Computed properties of CdBe2Ge2 (P4/nmm)

This crystal was modelled from CaBe2Ge2 (P4/nmm) by replacing Ca by Cd.

Method
We optimised the atoms and lattice with plane-wave LDA in VASP, keeping the symmetry. For comparison we relaxed it with the machine-learned potential PET-MAD-S 1.6.

Computing times, on virtual CPUs of a shared server
Method | k-points | One run
LDA (VASP) | 8×8×3 | 2.1 min on 1 CPU
r2SCAN+D3(BJ) (VASP) | 8×8×3 | 4.3 min on 1 CPU
PET-MAD-S 1.6 | n/a | under 1 s on 1 CPU
One run is the wall time to compute the 10-atom cell from scratch, at fixed geometry with those k-points, plus any analysis of its bands, orbitals and charges, which differs between methods.

A machine-learned potential finds that this structure, once disturbed, distorts and gains at least 11 meV per atom. The density of states is a broadened average over interpolated bands, and can be 20% or more from the value at the Fermi level itself. In a related crystal, the density of states at E_F still moved on a denser k-mesh.

Properties
Method | Formation energy (eV/atom) | Volume per atom (Å³) | Density of states at E_F (states/eV per atom)
LDA | 0.251 | 14.85 | 0.17
PET-MAD-S 1.6 | 0.309 | 15.46 | n/a

It has no band gap in LDA, and the states at the Fermi level are mainly Ge p and Be p.

Stability
At 0 K, PET-MAD-S 1.6 finds it unstable, with imaginary vibration at the zone centre (down to 56i cm⁻¹). In LDA it is unstable against its elements.

Structure
The crystal is tetragonal (P4/nmm). Its primitive cell in POSCAR format:
CdBe2Ge2
1.0
3.8286 0 0
0 3.8286 0
0 0 10.1339
Be Cd Ge
4 2 4
Direct
0 0.5 0.8565
0.5 0 0.1435
0.5 0.5 0.5
0 0 0.5
0.5 0 0.74
0 0.5 0.26
0.5 0.5 0
0 0 0
0.5 0 0.3645
0 0.5 0.6355